Zr2TiSiO8 (C222)

This crystal was modelled from Zr2TiGeO8 (C222; itself made from TiO2 by substitution) by replacing Ge by Si.

The geometry is from r2SCAN (our DFT code, 500 eV cutoff) under symmetry constraints. Single-point runs followed with G0W0@r2SCAN (VASP). Values from PBEsol (our DFT code) follow a separate relaxation.

Computing times, on virtual CPUs of a shared AMD EPYC server
Method | k-points | One run
r2SCAN (our DFT code) | 6×6×5 | 65 s on 1 CPU
PBEsol (our DFT code) | 6×6×5 | 28 s on 1 CPU
TPSS (VASP) | 6×6×5 | not given
HLE17 (VASP) | 6×6×5 | not given
r2SCAN0 (our DFT code) | 3×3×3 | 58 s on 1 CPU
HSE06 (our DFT code) | 3×3×3 | 51 s on 1 CPU
G0W0@r2SCAN (VASP) | 3×3×3 | not given
evGW0@r2SCAN (VASP) | 2×2×2 | not given
G0W0+BSE (VASP) | 5×5×4 | not given
One run is the wall time to compute the 12-atom cell from scratch, at fixed geometry with those k-points, plus any analysis of its bands, orbitals and charges, which differs between methods. Semilocal runs correct the energies, forces and stresses of HSE06 (our DFT code) for a coarse k-mesh, and a single run's time leaves them out. The time of a method with +BSE in its name includes its semilocal bands and screening, but not the run whose gap it borrows.

The G0W0@r2SCAN gap is rough, as its basis and k-mesh aren't fully converged.

The crystal is orthorhombic (C222). Its primitive cell in POSCAR format:
Zr2TiSiO8
1.0
2.695 -4.9798 0
2.695 4.9798 0
0 0 5.3964
O Ti Si Zr
8 1 1 2
Direct
0.7294 0.7874 0.7607
0.1775 0.8225 0
0.2706 0.2126 0.7607
0.8225 0.1775 0
0.2126 0.2706 0.2394
0.6935 0.3065 0.5
0.7874 0.7294 0.2394
0.3065 0.6935 0.5
0.5 0.5 0.5
0 0 0
0.5 0 0.7549
0 0.5 0.2451

At 0 K, PBEsol finds it unstable, with imaginary vibration at the zone centre (down to 65i cm⁻¹).

Property | Method and value
Band gap (eV) | r2SCAN gives 3.00, G0W0@r2SCAN gives 4.52, PBEsol gives 2.70
Formation energy (eV/atom) | r2SCAN gives −3.281, PBEsol gives −3.110
Volume per atom (Å³) | r2SCAN gives 12.07, PBEsol gives 12.01
Harmonic-mean electron mass (m_e) | PBEsol gives 1.085
Long-wavelength refractive index | PBEsol gives 2.20
Highest TO phonon at Γ (cm⁻¹) | PBEsol gives 855

In r2SCAN the gap is direct; the valence edge is mainly O p; the conduction edge is mainly Ti d. The self-consistent evGW0@r2SCAN in the program VASP gives a band gap of 5.03 eV. Excitons were added by the Bethe-Salpeter equation (G0W0+BSE, in VASP), on PBEsol bands moved rigidly to the gap of G0W0@r2SCAN. In tests, such excitons' binding energies lay up to 35% above those of published calculations. The ions are held still. In a polar crystal their screening weakens the real binding, at times severalfold if it is well under 1 eV. The equation's k-mesh and limited bands can put its refractive index 5% off, or 10% near the absorption edge. Too narrow a borrowed gap puts the excitons too low by as much, and an index too high. In G0W0+BSE, the lowest direct exciton's binding energy is 0.85 eV, the lowest bright exciton's energy is 3.85 eV and the mean refractive index at 589 nm is 2.19. The binding energy counts from the smallest direct gap, and that exciton is dark or weak.